Computed properties of CoPd2 (Pnma)

The starting structure is a calculated one from the Alexandria database (agm002144600).

VASP relaxed the cell in PBEsol, with PBE PAW potentials (Co, Pd), a 450 eV cutoff, Gaussian smearing of 0.1 eV. That geometry also served for r2SCAN (VASP). A copy was also relaxed with the machine-learned potential PET-OMat-S.

Computing times, on virtual CPUs of a shared Intel Xeon server
Method | k-points | One run
PBEsol (VASP) | 6×9×4 | not given
r2SCAN (VASP) | 6×9×4 | not given
r2SCAN-L (VASP) | 6×9×4 | not given
PET-OMat-S | n/a | under 1 s on 1 CPU
PBEsol+DMFT (w2dynamics) | 10×6×4 | 16 min on 16 CPUs
One run is the wall time to compute the 12-atom cell from scratch, at fixed geometry with those k-points, plus any analysis of its bands, orbitals and charges, which differs between methods. DMFT's k-points and times are for primitive cells, which can have fewer atoms, and one run covers its bands and all the iterations of its loop.

Bulk CoPd2 was computed with parallel spins. At its relaxed geometry under PBEsol, one antiparallel start ends about 255 meV per magnetic atom higher, and no other order was tried.

The crystal is orthorhombic (Pnma). Its primitive cell in extended XYZ format, in Å:
12
Lattice="5.3369 0 0 0 3.7582 0 0 0 8" pbc="T T T"
Co 3.289 0.94 4.607
Co 2.048 2.819 3.393
Co 4.716 2.819 0.607
Co 0.621 0.94 7.393
Pd 3.296 0.94 2.043
Pd 2.041 2.819 5.957
Pd 4.709 2.819 6.043
Pd 0.628 0.94 1.957
Pd 3.378 0.94 7.352
Pd 1.959 2.819 0.648
Pd 4.628 2.819 3.352
Pd 0.709 0.94 4.648

At 0 K, PET-OMat-S finds no imaginary vibration in a supercell of 48 atoms. In PBEsol it is unstable against its elements.

Property | Method and value
Formation energy (eV/atom) | PBEsol gives 0.049, PET-OMat-S gives 0.030
Spin moment per atom (μB) | PBEsol gives 0.88, r2SCAN gives 0.94
Volume per atom (Å³) | PBEsol gives 13.37, PET-OMat-S gives 14.05
Bulk modulus (GPa) | PET-OMat-S gives 148

It has no band gap in PBEsol, and the states at the Fermi level are mainly Co d and Pd d. The force field EAM disagrees on the bulk modulus, giving 202 GPa. Dynamical mean-field theory (PBEsol+DMFT in w2dynamics; U = 7.3 eV and J = 0.88 eV on Co d; U = 5.1 eV and J = 0.7 eV on Pd d) describes the paramagnet at 600 K. Such results depend on U and J. The paramagnet is a bad metal, in which d electrons of Co scatter too strongly to form quasiparticles, so it has no mass enhancement. It has unscreened d moments of up to 1.9 μB.